Crystal record: Zr2NiGe (P21/m)

This crystal was modelled from Zr2CoGe (P21/m) by replacing Co by Ni.

Method
The geometry is from r2SCAN (500 eV cutoff) under symmetry constraints. Values from the hybrid HSE06, PBEsol and the machine-learned potential SevenNet-0 follow a separate relaxation.

Computing times, on virtual CPUs of a shared AMD EPYC server
Method | k-points | One run
r2SCAN | 7×9×5 | 67 s on 1 CPU
PBEsol | 7×9×5 | 45 s on 1 CPU
r2SCAN+rVV10 | 7×9×5 | 60 s on 1 CPU
HSEsol | 6×7×4 | 1.7 min on 4 CPUs
HSE06 | 6×7×4 | 1.7 min on 4 CPUs
SevenNet-0 | n/a | under 1 s on 1 CPU
One run is the wall time to compute the 8-atom cell from scratch, at fixed geometry with those k-points, plus any analysis of its bands, orbitals and charges, which differs between methods.

The properties listed below are for a state with no moment on Ni. HSE06 tends to make a metal's bands too wide and its moments too large, so a GGA is often nearer to measurement. The density of states is a broadened average over interpolated bands, and can be 20% or more from the value at the Fermi level itself.

Structure
Monoclinic, P21/m (No. 11), with a = 5.407 Å, b = 3.738 Å, c = 7.587 Å, β = 110.8°
Ni 2e (0.358, 1/4, 0.704)
Ge 2e (0.866, 1/4, 0.208)
Zr 2e (0.229, 3/4, 0.440), 2e (0.301, 1/4, 0.085)

Properties
Property | Method and value
Formation energy (eV/atom) | r2SCAN gives −0.706, HSE06 gives −0.707, PBEsol gives −0.708, SevenNet-0 gives −0.702
Volume per atom (Å³) | r2SCAN gives 17.92, HSE06 gives 17.79, PBEsol gives 17.45, SevenNet-0 gives 18.11
Bulk modulus (GPa) | PBEsol gives 144, SevenNet-0 gives 130
Density of states at E_F (states/eV per atom) | r2SCAN gives 0.83, HSE06 gives 0.64, PBEsol gives 0.96
Shear modulus (GPa) | PBEsol gives 61, SevenNet-0 gives 26
Debye temperature from elasticity (K) | PBEsol gives 369, SevenNet-0 gives 243
Highest phonon at Γ (cm⁻¹) | r2SCAN gives 239, HSE06 gives 244, PBEsol gives 249, SevenNet-0 gives 208

It has no band gap in r2SCAN, and the states at the Fermi level are mainly Zr d. It has none in HSEsol or HSE06 either.

Stability
At 0 K, r2SCAN finds no imaginary vibration at the zone centre.